Relaxed structures: Ti10Ge3Si3

One point defect at a time was put into Ti10Ge3Si3: Ti vacancy (5-fold site); Ge vacancy. The perfect cell has 32 atoms. Its lattice was held, and the atoms relaxed.

A neutral Ti vacancy (5-fold site) in Ti10Ge3Si3 (P-62m), 32-atom cell, relaxed in r2SCAN:
{"group": "Amm2", "cell": {"a": 10.308, "b": 12.984, "c": 7.496}, "sites": [["Ge", "2a", 0, 0, 0.6085], ["Ge", "2b", 0.5, 0, 0.6053], ["Ge", "4d", 0, 0.1903, 0.1985], ["Ge", "4e", 0.5, 0.1955, 0.1961], ["Si", "4c", 0.2548, 0, 0.3906], ["Si", "8f", 0.2498, 0.1944, 0.8051], ["Ti", "2b", 0.5, 0, 0.2496], ["Ti", "4c", 0.2482, 0, 0.7492], ["Ti", "4d", 0, 0.1247, 0.8735], ["Ti", "4e", 0.5, 0.1238, 0.8747], ["Ti", "8f", 0.1268, 0.1665, 0.5017], ["Ti", "8f", 0.2528, 0.1235, 0.1235], ["Ti", "8f", 0.3733, 0.1678, 0.5002]]}

A neutral Ti vacancy (5-fold site) in Ti10Ge3Si3 (P-62m), 32-atom cell, relaxed in PBEsol:
{"group": "Amm2", "cell": {"a": 10.219, "b": 12.904, "c": 7.45}, "sites": [["Ge", "2a", 0, 0, 0.604], ["Ge", "2b", 0.5, 0, 0.605], ["Ge", "4d", 0, 0.1891, 0.1995], ["Ge", "4e", 0.5, 0.196, 0.1963], ["Si", "4c", 0.2514, 0, 0.3913], ["Si", "8f", 0.2504, 0.1948, 0.8049], ["Ti", "2b", 0.5, 0, 0.2488], ["Ti", "4c", 0.2486, 0, 0.7494], ["Ti", "4d", 0, 0.1238, 0.8729], ["Ti", "4e", 0.5, 0.1235, 0.8751], ["Ti", "8f", 0.1265, 0.1682, 0.5029], ["Ti", "8f", 0.2529, 0.1231, 0.123], ["Ti", "8f", 0.3733, 0.1673, 0.5001]]}

A neutral Ge vacancy in Ti10Ge3Si3 (P-62m), 32-atom cell, relaxed in r2SCAN:
{"group": "Amm2", "cell": {"a": 10.308, "b": 12.984, "c": 7.496}, "sites": [["Ge", "2b", 0.5, 0, 0.6076], ["Ge", "4d", 0, 0.1981, 0.1949], ["Ge", "4e", 0.5, 0.1955, 0.1966], ["Si", "4c", 0.2498, 0, 0.3879], ["Si", "8f", 0.2455, 0.1944, 0.8064], ["Ti", "2a", 0, 0, 0.2412], ["Ti", "2b", 0.5, 0, 0.2507], ["Ti", "4c", 0.254, 0, 0.7512], ["Ti", "4d", 0, 0.1197, 0.8721], ["Ti", "4e", 0.5, 0.1257, 0.8748], ["Ti", "8f", 0.1255, 0.1599, 0.5023], ["Ti", "8f", 0.2508, 0.126, 0.125], ["Ti", "8f", 0.3719, 0.1674, 0.5008]]}

A neutral Ge vacancy in Ti10Ge3Si3 (P-62m), 32-atom cell, relaxed in PBEsol:
{"group": "Amm2", "cell": {"a": 10.219, "b": 12.904, "c": 7.45}, "sites": [["Ge", "2b", 0.5, 0, 0.6065], ["Ge", "4d", 0, 0.1989, 0.1952], ["Ge", "4e", 0.5, 0.196, 0.1971], ["Si", "4c", 0.2507, 0, 0.3878], ["Si", "8f", 0.2452, 0.1951, 0.8063], ["Ti", "2a", 0, 0, 0.2364], ["Ti", "2b", 0.5, 0, 0.2493], ["Ti", "4c", 0.2541, 0, 0.7525], ["Ti", "4d", 0, 0.1189, 0.873], ["Ti", "4e", 0.5, 0.1253, 0.8752], ["Ti", "8f", 0.1248, 0.1587, 0.5027], ["Ti", "8f", 0.2507, 0.1255, 0.1247], ["Ti", "8f", 0.3715, 0.1674, 0.501]]}
